Relaxed structures: V6NiP

The P and Ni atoms of V6NiP were arranged in different patterns on the sites that they share. All patterns used one cell of 24 atoms with 6 of these sites, and the atoms and the lattice relaxed.

V6NiP (Pm-3), spin-polarized, relaxed in r2SCAN:
{"group": "Pm-3", "cell": {"a": 4.632}, "sites": [["Ni", "1a", 0, 0, 0], ["P", "1b", 0.5, 0.5, 0.5], ["V", "6f", 0, 0.5, 0.2505]]}

V6NiP (Pm-3), spin-polarized, relaxed in PBEsol:
{"group": "Pm-3", "cell": {"a": 4.599}, "sites": [["Ni", "1a", 0, 0, 0], ["P", "1b", 0.5, 0.5, 0.5], ["V", "6f", 0, 0.5, 0.2518]]}

V6NiP (P3), relaxed in PBEsol:
{"group": "P3", "cell": {"a": 6.505, "c": 7.937}, "sites": [["Ni", "1b", "1/3", "2/3", 0.0014], ["Ni", "1b", "1/3", "2/3", 0.5022], ["Ni", "1c", "2/3", "1/3", 0.6621], ["P", "1a", 0, 0, 0.3337], ["P", "1a", 0, 0, 0.8395], ["P", "1c", "2/3", "1/3", 0.1612], ["V", "3d", 0.0023, 0.7588, 0.5877], ["V", "3d", 0.0748, 0.664, 0.2518], ["V", "3d", 0.079, 0.4106, 0.7538], ["V", "3d", 0.2503, 0.0025, 0.0881], ["V", "3d", 0.4154, 0.088, 0.4077], ["V", "3d", 0.416, 0.3371, 0.9108]]}

V6NiP (P-3), relaxed in PBEsol:
{"group": "P-3", "cell": {"a": 6.494, "c": 7.963}, "sites": [["Ni", "1b", 0, 0, 0.5], ["Ni", "2d", "1/3", "2/3", 0.6694], ["P", "1a", 0, 0, 0], ["P", "2d", "1/3", "2/3", 0.161], ["V", "6g", 0.0091, 0.7546, 0.2474], ["V", "6g", 0.0798, 0.67, 0.9168], ["V", "6g", 0.0879, 0.4284, 0.4134]]}
